Crystal record: MoPdSi2 (P21)

MoPdSi2 was derived from CoPdSi2 (P21; itself made from CoSi by substitution) by replacing Co by Mo.

How was it computed?
PBEsol: plane-wave DFT, gave the structure
PET-OMat-S: machine-learned potential, relaxed for itself

Computing times, on virtual CPUs of a shared Intel Xeon (Granite Rapids) server
Method | k-points | One run
PBEsol | 9×9×9 | 3.8 min on 2 CPUs
r2SCAN | 9×9×9 | 4 min on 1 CPU
HSE06 | 5×5×5 | 4.2 min on 2 CPUs
PET-OMat-S | n/a | under 1 s on 1 CPU
One run is the wall time to compute the 8-atom cell from scratch, at fixed geometry with those k-points, plus any analysis of its bands, orbitals and charges, which differs between methods.

Where are the atoms?
Monoclinic, P21 (No. 4), with a = 4.813 Å, b = 4.718 Å, c = 4.923 Å, β = 91.7°
Si 2a (0.133, 0.657, 0.573), 2a (0.353, 0.339, 0.080)
Mo 2a (0.378, 0.136, 0.603)
Pd 2a (0.134, 0.868, 0.101)

What does the calculation predict?
Property | Method and value
Formation energy (eV/atom) | PBEsol gives −0.487, PET-OMat-S gives −0.383
Volume per atom (Å³) | PBEsol gives 13.97, PET-OMat-S gives 14.38
Bulk modulus (GPa) | PET-OMat-S gives 165

It has no band gap in PBEsol.

What is known of its stability?
At 0 K, PET-OMat-S finds no imaginary vibration in a supercell of 64 atoms.